TiTa2NbC2 (Pm)

The starting structure is that of Ta2C (P-3m1), with 1/4 of the Ta replaced by Nb and 1/4 of the Ta replaced by Ti in one ordered arrangement.

r2SCAN: meta-GGA DFT (our DFT code), gave the structure
HSE06: hybrid DFT (our DFT code), relaxed for itself

Computing times, on virtual CPUs of a shared AMD EPYC server
Method | k-points | One run
r2SCAN (our DFT code) | 8×13×8 | 98 s on 1 CPU
r2SCAN+rVV10 (our DFT code) | 8×13×8 | 86 s on 1 CPU
TM (VASP) | 8×13×8 | not given
HSE06 (our DFT code) | 7×11×7 | 92 s on 4 CPUs
HISS (our DFT code) | 7×11×7 | 1.9 min on 4 CPUs
One run is the wall time to compute the 6-atom cell from scratch, at fixed geometry with those k-points, plus any analysis of its bands, orbitals and charges, which differs between methods.

The formation energy's elemental references include diamond-cubic C. The plasma energy is the unscreened one, from the bands' slopes on the Fermi surface, which was sampled on a fine grid of its own, and not on the k-mesh. It is not the plasmon's energy, which is shifted by transitions between bands. Among metals that have been measured, Drude fits to optical data mostly come within 10% of such values for simple and noble metals. They are up to about 40% lower for transition metals and their compounds, and lower still for strongly correlated ones. The mean over directions is a root mean square. Spin-orbit coupling can matter with Ta: in tests on metals with 5d elements, it lowered the plasma energy by 5% typically and 17% at most. The product ρλ of resistivity and mean free path follows from the Fermi surface alone, which was sampled on a fine grid of its own, and not on the k-mesh. It assumes one mean free path λ for all electrons, and gives neither ρ nor λ by itself. The smaller it is, the less resistivity a thin film's or wire's surfaces add. As a guide to real films it is rough: among metals that have been measured, fits to resistivity against thickness match it for some, and are larger for most, at times tenfold. The mean over directions is a harmonic one. Spin-orbit coupling can matter with Ta: in tests on W and Pt, it raised ρλ by 10 to 25%. HSE06 tends to make a metal's bands too wide and its moments too large, so a GGA is often nearer to measurement.

The crystal is monoclinic (Pm). Its primitive cell in POSCAR format:
TiTa2NbC2
1.0
4.9378 0 -0.0312
0 3.0907 0
-0.0338 0 5.3778
C Ti Nb Ta
2 1 1 2
Direct
0.0023 0.5 0.0013
0.0048 0 0.4991
0.2493 0.5 0.3366
0.7437 0.5 0.6614
0.2502 0 0.8355
0.7497 0 0.1661

Property | Method and value
Formation energy (eV/atom) | r2SCAN gives −0.710, HSE06 gives −0.751
Volume per atom (Å³) | r2SCAN gives 13.68, HSE06 gives 13.57
Drude plasma energy (mean over directions), in eV | r2SCAN gives 3.55
Resistivity times mean free path, ρλ (mean over directions), in 10⁻¹⁶ Ω m² | r2SCAN gives 13.8

It has no band gap in r2SCAN, and the states at the Fermi level are mainly Ta d, Ti d and Nb d. It has none in HSE06 or HISS either.

At 0 K, PBEsol in our DFT code finds it unstable against strain.